Relaxed structures: K2MgCdAs2

In K2MgCdAs2, every As atom was replaced by P, Sb or Bi. Each began in the structure of K2MgCdAs2, and the atoms and the lattice relaxed within its symmetry.

K2MgCdAs2 (P-4m2), relaxed in PBEsol (VASP):
{"group": "P-4m2", "cell": {"a": 4.506, "c": 7.843}, "sites": [["As", "2g", 0, 0.5, 0.7984], ["Cd", "1b", 0.5, 0.5, 0], ["K", "2g", 0, 0.5, 0.3524], ["Mg", "1a", 0, 0, 0]]}

K2MgCdAs2 (P-4m2), relaxed in WC (GPAW):
{"group": "P-4m2", "cell": {"a": 4.504, "c": 7.847}, "sites": [["As", "2g", 0, 0.5, 0.7986], ["Cd", "1b", 0.5, 0.5, 0], ["K", "2g", 0, 0.5, 0.3524], ["Mg", "1a", 0, 0, 0]]}

K2MgCdAs2 (P-4m2), relaxed in vdW-DF-C09 (SIESTA):
{"group": "P-4m2", "cell": {"a": 4.496, "c": 7.792}, "sites": [["As", "2g", 0, 0.5, 0.7935], ["Cd", "1b", 0.5, 0.5, 0], ["K", "2g", 0, 0.5, 0.3531], ["Mg", "1a", 0, 0, 0]]}

K2MgCdP2 (P-4m2), relaxed in PBEsol (VASP):
{"group": "P-4m2", "cell": {"a": 4.4, "c": 7.65}, "sites": [["Cd", "1b", 0.5, 0.5, 0], ["K", "2g", 0, 0.5, 0.3556], ["Mg", "1a", 0, 0, 0], ["P", "2g", 0, 0.5, 0.8034]]}

K2MgCdP2 (P-4m2), relaxed in WC (GPAW):
{"group": "P-4m2", "cell": {"a": 4.398, "c": 7.654}, "sites": [["Cd", "1b", 0.5, 0.5, 0], ["K", "2g", 0, 0.5, 0.3556], ["Mg", "1a", 0, 0, 0], ["P", "2g", 0, 0.5, 0.8036]]}

K2MgCdP2 (P-4m2), relaxed in vdW-DF-C09 (SIESTA):
{"group": "P-4m2", "cell": {"a": 4.395, "c": 7.604}, "sites": [["Cd", "1b", 0.5, 0.5, 0], ["K", "2g", 0, 0.5, 0.3566], ["Mg", "1a", 0, 0, 0], ["P", "2g", 0, 0.5, 0.7985]]}

K2MgCdSb2 (P-4m2), relaxed in PBEsol (VASP):
{"group": "P-4m2", "cell": {"a": 4.756, "c": 8.248}, "sites": [["Cd", "1b", 0.5, 0.5, 0], ["K", "2g", 0, 0.5, 0.3468], ["Mg", "1a", 0, 0, 0], ["Sb", "2g", 0, 0.5, 0.7922]]}

K2MgCdSb2 (P-4m2), relaxed in WC (GPAW):
{"group": "P-4m2", "cell": {"a": 4.747, "c": 8.239}, "sites": [["Cd", "1b", 0.5, 0.5, 0], ["K", "2g", 0, 0.5, 0.3474], ["Mg", "1a", 0, 0, 0], ["Sb", "2g", 0, 0.5, 0.7926]]}

K2MgCdSb2 (P-4m2), relaxed in vdW-DF-C09 (SIESTA):
{"group": "P-4m2", "cell": {"a": 4.739, "c": 8.187}, "sites": [["Cd", "1b", 0.5, 0.5, 0], ["K", "2g", 0, 0.5, 0.346], ["Mg", "1a", 0, 0, 0], ["Sb", "2g", 0, 0.5, 0.7872]]}

K2MgCdBi2 (P-4m2), relaxed in PBEsol (VASP):
{"group": "P-4m2", "cell": {"a": 4.848, "c": 8.395}, "sites": [["Bi", "2g", 0, 0.5, 0.788], ["Cd", "1b", 0.5, 0.5, 0], ["K", "2g", 0, 0.5, 0.3424], ["Mg", "1a", 0, 0, 0]]}

K2MgCdBi2 (P-4m2), relaxed in WC (GPAW):
{"group": "P-4m2", "cell": {"a": 4.846, "c": 8.402}, "sites": [["Bi", "2g", 0, 0.5, 0.7885], ["Cd", "1b", 0.5, 0.5, 0], ["K", "2g", 0, 0.5, 0.343], ["Mg", "1a", 0, 0, 0]]}

K2MgCdBi2 (P-4m2), relaxed in vdW-DF-C09 (SIESTA):
{"group": "P-4m2", "cell": {"a": 4.827, "c": 8.295}, "sites": [["Bi", "2g", 0, 0.5, 0.782], ["Cd", "1b", 0.5, 0.5, 0], ["K", "2g", 0, 0.5, 0.342], ["Mg", "1a", 0, 0, 0]]}

K2MgCdP2 (P-4m2), held on the lattice of K2MgCdAs2, relaxed in r2SCAN (VASP):
{"group": "P-4m2", "cell": {"a": 4.545, "c": 7.869}, "sites": [["Cd", "1b", 0.5, 0.5, 0], ["K", "2g", 0, 0.5, 0.3496], ["Mg", "1a", 0, 0, 0], ["P", "2g", 0, 0.5, 0.8129]]}

K2MgCdP2 (P-4m2), held on the lattice of K2MgCdAs2, relaxed in PBEsol (VASP):
{"group": "P-4m2", "cell": {"a": 4.506, "c": 7.843}, "sites": [["Cd", "1b", 0.5, 0.5, 0], ["K", "2g", 0, 0.5, 0.3481], ["Mg", "1a", 0, 0, 0], ["P", "2g", 0, 0.5, 0.811]]}

K2MgCdP2 (P-4m2), held on the lattice of K2MgCdAs2, relaxed in WC (GPAW):
{"group": "P-4m2", "cell": {"a": 4.504, "c": 7.847}, "sites": [["Cd", "1b", 0.5, 0.5, 0], ["K", "2g", 0, 0.5, 0.348], ["Mg", "1a", 0, 0, 0], ["P", "2g", 0, 0.5, 0.8113]]}

K2MgCdP2 (P-4m2), held on the lattice of K2MgCdAs2, relaxed in vdW-DF-C09 (SIESTA):
{"group": "P-4m2", "cell": {"a": 4.496, "c": 7.792}, "sites": [["Cd", "1b", 0.5, 0.5, 0], ["K", "2g", 0, 0.5, 0.3504], ["Mg", "1a", 0, 0, 0], ["P", "2g", 0, 0.5, 0.805]]}
